Relaxed structures: TaSeS

Superlattices of TaSeS and NbSeS were built with (100) interfaces. Each has n planes of Ta and then n of Nb, and n was varied. Indices refer to the conventional cell of the ordered crystal (Cm). On the hexagonal axes of the simpler crystal in which S and Se aren't told apart, (100) is of the type {0001}. Each stands free: its atoms and lattice relaxed, so the two kinds of layer share one in-plane lattice. The two pure crystals are given unstrained, in the same structure.

TaSeS (Cm), relaxed in r2SCAN+D3(BJ):
{"group": "Cm", "cell": {"a": 24.912, "b": 3.422, "c": 5.917, "beta": 94.78}, "sites": [["S", "2a", 0.0634, 0.5, 0.1972], ["S", "2a", 0.184, 0, 0.4114], ["S", "2a", 0.3169, 0, 0.0918], ["S", "2a", 0.4358, 0, 0.8004], ["Se", "2a", 0.0569, 0, 0.7], ["Se", "2a", 0.1904, 0.5, 0.9094], ["Se", "2a", 0.3088, 0.5, 0.5878], ["Se", "2a", 0.4439, 0.5, 0.3021], ["Ta", "2a", 0.1231, 0.5, 0.5467], ["Ta", "2a", 0.1241, 0, 0.0625], ["Ta", "2a", 0.3762, 0.5, 0.945], ["Ta", "2a", 0.3766, 0, 0.4458]]}

TaNbSe2S2 (Cm), 1 + 1 superlattice, relaxed in r2SCAN+D3(BJ):
{"group": "Cm", "cell": {"a": 24.861, "b": 3.427, "c": 5.921, "beta": 95.01}, "sites": [["Nb", "2a", 0.123, 0.5, 0.5487], ["Nb", "2a", 0.1239, 0, 0.0655], ["S", "2a", 0.0627, 0.5, 0.1979], ["S", "2a", 0.1843, 0, 0.4154], ["S", "2a", 0.317, 0, 0.0883], ["S", "2a", 0.436, 0, 0.7991], ["Se", "2a", 0.0562, 0, 0.7009], ["Se", "2a", 0.1908, 0.5, 0.9133], ["Se", "2a", 0.3089, 0.5, 0.5841], ["Se", "2a", 0.4442, 0.5, 0.301], ["Ta", "2a", 0.3764, 0.5, 0.9425], ["Ta", "2a", 0.3768, 0, 0.4433]]}

TaNbSe2S2 (Cm), 1 + 1 superlattice, relaxed in rVV10:
{"group": "Cm", "cell": {"a": 25.054, "b": 3.468, "c": 5.994, "beta": 95.51}, "sites": [["Nb", "2a", 0.1228, 0.5, 0.5522], ["Nb", "2a", 0.124, 0, 0.0703], ["S", "2a", 0.0621, 0.5, 0.1988], ["S", "2a", 0.1848, 0, 0.4219], ["S", "2a", 0.3165, 0, 0.0822], ["S", "2a", 0.4366, 0, 0.7976], ["Se", "2a", 0.0552, 0, 0.7021], ["Se", "2a", 0.1918, 0.5, 0.9196], ["Se", "2a", 0.3078, 0.5, 0.5775], ["Se", "2a", 0.4453, 0.5, 0.2998], ["Ta", "2a", 0.3764, 0.5, 0.9384], ["Ta", "2a", 0.3768, 0, 0.4396]]}

TaNbSe2S2 (Cm), 1 + 1 superlattice, relaxed in HSE06+D3(BJ):
{"group": "Cm", "cell": {"a": 23.917, "b": 3.351, "c": 5.793, "beta": 94.83}, "sites": [["Nb", "2a", 0.1224, 0.5, 0.5449], ["Nb", "2a", 0.1235, 0, 0.06], ["S", "2a", 0.0593, 0.5, 0.193], ["S", "2a", 0.1868, 0, 0.4097], ["S", "2a", 0.314, 0, 0.0932], ["S", "2a", 0.4398, 0, 0.8051], ["Se", "2a", 0.0525, 0, 0.6963], ["Se", "2a", 0.1935, 0.5, 0.9078], ["Se", "2a", 0.3061, 0.5, 0.5888], ["Se", "2a", 0.448, 0.5, 0.3055], ["Ta", "2a", 0.3767, 0.5, 0.9472], ["Ta", "2a", 0.3774, 0, 0.4486]]}

TaNbSe2S2 (Pm), 2 + 2 superlattice, relaxed in rVV10:
{"group": "Pm", "cell": {"a": 5.988, "b": 3.467, "c": 25.074, "beta": 96.19}, "sites": [["Nb", "1a", 0.5694, 0, 0.6235], ["Nb", "1a", 0.9212, 0, 0.8758], ["Nb", "1b", 0.0708, 0.5, 0.6238], ["Nb", "1b", 0.4386, 0.5, 0.8771], ["S", "1a", 0.2082, 0, 0.563], ["S", "1a", 0.5663, 0, 0.8151], ["S", "1a", 0.8034, 0, 0.4374], ["S", "1a", 0.9301, 0, 0.684], ["S", "1b", 0.1993, 0.5, 0.0633], ["S", "1b", 0.5764, 0.5, 0.3156], ["S", "1b", 0.795, 0.5, 0.9379], ["S", "1b", 0.9202, 0.5, 0.1835], ["Se", "1a", 0.0778, 0, 0.3085], ["Se", "1a", 0.292, 0, 0.9448], ["Se", "1a", 0.4252, 0, 0.1923], ["Se", "1a", 0.6966, 0, 0.0547], ["Se", "1b", 0.0684, 0.5, 0.8079], ["Se", "1b", 0.3012, 0.5, 0.4445], ["Se", "1b", 0.4345, 0.5, 0.693], ["Se", "1b", 0.7055, 0.5, 0.5544], ["Ta", "1a", 0.061, 0, 0.1236], ["Ta", "1a", 0.4473, 0, 0.3772], ["Ta", "1b", 0.5597, 0.5, 0.1232], ["Ta", "1b", 0.932, 0.5, 0.3759]]}

TaNbSe2S2 (Pm), 2 + 2 superlattice, relaxed in HSE06+D3(BJ) (doubtful: this method may have relaxed the cell to another structure than the given one):
{"group": "Pm", "cell": {"a": 5.793, "b": 3.348, "c": 23.475, "beta": 90.95}, "sites": [["Nb", "1a", 0.0082, 0, 0.8736], ["Nb", "1a", 0.9988, 0, 0.6257], ["Nb", "1b", 0.4941, 0.5, 0.875], ["Nb", "1b", 0.4987, 0.5, 0.6257], ["S", "1a", 0.3287, 0, 0.5614], ["S", "1a", 0.3329, 0, 0.8095], ["S", "1a", 0.6673, 0, 0.4401], ["S", "1a", 0.6688, 0, 0.6898], ["S", "1b", 0.1693, 0.5, 0.9392], ["S", "1b", 0.1718, 0.5, 0.1884], ["S", "1b", 0.8303, 0.5, 0.3111], ["S", "1b", 0.8309, 0.5, 0.0604], ["Se", "1a", 0.3245, 0, 0.3041], ["Se", "1a", 0.329, 0, 0.0523], ["Se", "1a", 0.6736, 0, 0.1964], ["Se", "1a", 0.6754, 0, 0.9459], ["Se", "1b", 0.1711, 0.5, 0.6979], ["Se", "1b", 0.173, 0.5, 0.4471], ["Se", "1b", 0.8264, 0.5, 0.5535], ["Se", "1b", 0.8269, 0.5, 0.8028], ["Ta", "1a", 0.0014, 0, 0.1243], ["Ta", "1a", 0.9929, 0, 0.3764], ["Ta", "1b", 0.5013, 0.5, 0.1243], ["Ta", "1b", 0.5046, 0.5, 0.3749]]}

NbSeS (C2/m), relaxed in r2SCAN+D3(BJ):
{"group": "C2/m", "cell": {"a": 24.94, "b": 3.429, "c": 5.933, "beta": 102.64}, "sites": [["Nb", "2a", 0, 0, 0], ["Nb", "2d", 0, 0.5, 0.5], ["Nb", "4i", 0.2494, 0, 0.2412], ["S", "4i", 0.061, 0, 0.39], ["S", "4i", 0.1882, 0, 0.8566], ["Se", "4i", 0.0692, 0.5, 0.8969], ["Se", "4i", 0.1816, 0.5, 0.3558]]}

NbSeS (C2/m), relaxed in rVV10:
{"group": "C2/m", "cell": {"a": 25.166, "b": 3.468, "c": 6.006, "beta": 102.58}, "sites": [["Nb", "2a", 0, 0, 0], ["Nb", "2d", 0, 0.5, 0.5], ["Nb", "4i", 0.2493, 0.5, 0.7406], ["S", "4i", 0.0613, 0.5, 0.8898], ["S", "4i", 0.1878, 0.5, 0.3564], ["Se", "4i", 0.0701, 0, 0.3969], ["Se", "4i", 0.1808, 0, 0.856]]}

NbSeS (C2/m), relaxed in HSE06+D3(BJ):
{"group": "C2/m", "cell": {"a": 24.003, "b": 3.342, "c": 5.786, "beta": 102.96}, "sites": [["Nb", "2a", 0, 0, 0], ["Nb", "2d", 0, 0.5, 0.5], ["Nb", "4i", 0.2492, 0.5, 0.7421], ["S", "4i", 0.0644, 0.5, 0.8944], ["S", "4i", 0.185, 0.5, 0.353], ["Se", "4i", 0.0726, 0, 0.4001], ["Se", "4i", 0.178, 0, 0.8525]]}
